Computed properties of CuMnSeTe (Fmm2)

CuMnSeTe was built from CuFeSeTe (Pmm2; itself made from FeSe by substitution) by replacing Fe by Mn.

Method
VASP relaxed the cell in rev-vdW-DF2, with PBE PAW potentials (Mn_pv, Cu, Se, Te), a 500 eV cutoff, Gaussian smearing of 0.1 eV.

Computing times, on virtual CPUs of a shared server
Method | k-points | One run
rev-vdW-DF2 (VASP) | 7×7×7 | 2.6 min on 16 CPUs
One run is the wall time to compute the 8-atom cell from scratch, at fixed geometry with those k-points, plus any analysis of its bands, orbitals and charges, which differs between methods.

The density of states is a broadened average over interpolated bands, and can be 20% or more from the value at the Fermi level itself. The orbitals' densities at the program's own Fermi level add up to more than the rev-vdW-DF2 density of states. Two such values in three are over 10% too low, and some by half. The formation energy's elemental references include antiferromagnetic fcc Mn. Bulk CuMnSeTe was computed with one antiparallel order, which can lower its symmetry. At its relaxed geometry under rev-vdW-DF2, the parallel order ends about 35 meV per magnetic atom lower, so the moment, gap and stability given are not the ground state's.

Structure
data_CuMnSeTe
_symmetry_space_group_name_H-M 'Fmm2'
_symmetry_Int_Tables_number 42
_cell_length_a 7.713
_cell_length_b 7.747
_cell_length_c 11.846
_cell_angle_alpha 90
_cell_angle_beta 90
_cell_angle_gamma 90
loop_
_atom_site_label
_atom_site_fract_x
_atom_site_fract_y
_atom_site_fract_z
Mn1 0 0 0.0072
Cu1 0.25 0.25 0.005
Se1 0.2494 0 0.1326
Te1 0 0.2505 0.3551
Mn2 0 0 0.5074

Properties
Property | rev-vdW-DF2
Formation energy (eV/atom) | −0.152
Spin moment per atom (μB) | 0.01
Volume per atom (Å³) | 22.12
Density of states within 0.4 eV of E_F (states/eV per atom) | 0.72

It has no band gap in rev-vdW-DF2.